Relaxed structures: Sb2Se3

In a sheet of Sb2Se3, one Se atom in 18 (site 1 of 2) was replaced by S, Te or Bi. All runs used one cell of 30 atoms, in which the atoms and the in-plane lattice relaxed.

A sheet of Sb2Se3, relaxed in PBEsol:
30
Lattice="12.3919 0.0172 0 -0.0179 12.887 0 0 0 16.2227" pbc="T T F"
Se 4.021 1.28 6.575
Se 8.152 1.286 6.575
Se 12.282 1.291 6.575
Se 4.011 8.616 6.575
Se 8.141 8.621 6.575
Se 12.272 8.627 6.575
Sb 2.274 3.175 7.313
Sb 6.404 3.181 7.313
Sb 10.535 3.186 7.313
Sb 2.269 6.716 7.313
Sb 6.399 6.721 7.313
Sb 10.53 6.727 7.313
Se 1.86 11.388 7.72
Se 5.991 11.394 7.72
Se 10.122 11.4 7.72
Se 3.935 4.948 8.502
Se 8.065 4.953 8.502
Se 12.196 4.959 8.502
Sb 0.212 0.269 8.91
Sb 4.343 0.275 8.91
Sb 8.474 0.281 8.91
Sb 0.199 9.616 8.91
Sb 4.33 9.621 8.91
Sb 8.461 9.627 8.91
Se 1.954 2.169 9.648
Se 6.085 2.175 9.648
Se 10.216 2.181 9.648
Se 1.947 7.72 9.648
Se 6.077 7.726 9.648
Se 10.208 7.732 9.648

S substituting for Se (site 1 of 2) in a sheet of Sb2Se3, 1 in 18, relaxed in PBEsol:
30
Lattice="12.3758 0.0216 0 -0.0145 12.8656 0 0 0 16.2227" pbc="T T F"
Se 8.127 1.281 6.569
Se 12.281 1.273 6.577
Se 4.003 8.604 6.569
Se 8.128 8.611 6.552
Se 12.27 8.613 6.559
S 4.015 1.341 6.735
Sb 2.319 3.131 7.344
Sb 6.391 3.177 7.328
Sb 10.533 3.17 7.29
Sb 2.269 6.694 7.311
Sb 6.383 6.718 7.296
Sb 10.524 6.714 7.288
Se 1.867 11.373 7.724
Se 5.963 11.403 7.705
Se 10.115 11.383 7.698
Se 3.938 4.942 8.529
Se 8.056 4.946 8.482
Se 12.189 4.947 8.478
Sb 0.201 0.263 8.922
Sb 4.33 0.299 8.915
Sb 8.46 0.276 8.901
Sb 0.199 9.597 8.897
Sb 4.317 9.621 8.901
Sb 8.452 9.613 8.888
Se 10.202 2.181 9.631
Se 1.943 7.702 9.642
Se 6.072 7.724 9.632
Se 10.194 7.715 9.625
Se 1.925 2.17 9.684
Se 6.094 2.174 9.667

Te substituting for Se (site 1 of 2) in a sheet of Sb2Se3, 1 in 18, relaxed in PBEsol:
30
Lattice="12.4395 0.0111 0 -0.024 12.9158 0 0 0 16.2227" pbc="T T F"
Te 4.028 1.176 6.332
Se 8.208 1.284 6.589
Se 12.303 1.312 6.574
Se 4.029 8.641 6.587
Se 8.174 8.646 6.614
Se 12.294 8.657 6.606
Sb 2.212 3.233 7.248
Sb 6.45 3.183 7.283
Sb 10.561 3.209 7.345
Sb 6.436 6.733 7.327
Sb 10.561 6.75 7.343
Sb 2.275 6.752 7.306
Se 1.846 11.405 7.73
Se 6.044 11.378 7.759
Se 10.148 11.422 7.777
Se 3.936 4.952 8.433
Se 8.091 4.966 8.517
Se 12.226 4.98 8.525
Sb 4.371 0.249 8.906
Sb 0.232 0.283 8.9
Sb 8.514 0.292 8.936
Sb 0.201 9.634 8.944
Sb 4.362 9.62 8.932
Sb 8.489 9.641 8.956
Se 2.001 2.178 9.58
Se 6.081 2.184 9.614
Se 10.255 2.188 9.675
Se 1.958 7.737 9.654
Se 6.093 7.718 9.668
Se 10.243 7.745 9.682

Bi substituting for Se (site 1 of 2) in a sheet of Sb2Se3, 1 in 18, relaxed in PBEsol:
30
Lattice="12.2967 -0.1129 0 -0.1388 12.9033 0 0 0 16.2227" pbc="T T F"
Bi 4.013 0.842 6.475
Se 12.152 8.548 6.475
Se 7.958 8.6 6.543
Se 12.198 1.182 6.571
Se 3.894 8.617 6.611
Se 8.043 1.129 6.682
Sb 2.224 3.14 7.183
Sb 10.29 6.644 7.189
Sb 6.194 6.672 7.236
Sb 10.408 3.074 7.283
Sb 2.121 6.668 7.268
Sb 6.246 2.954 7.422
Se 1.924 11.57 7.72
Se 9.923 11.345 7.759
Se 5.865 11.348 7.955
Se 8.02 4.983 8.325
Se 3.857 4.944 8.428
Se 11.976 4.928 8.417
Sb 0.036 9.579 8.832
Sb 0.284 0.3 8.915
Sb 8.215 9.576 8.893
Sb 8.454 0.194 9.037
Sb 4.171 9.519 8.995
Sb 4.312 0.248 9.264
Se 10.122 7.681 9.534
Se 1.974 2.238 9.601
Se 5.956 7.6 9.622
Se 1.76 7.669 9.615
Se 10.204 2.119 9.651
Se 6.125 2.145 9.838
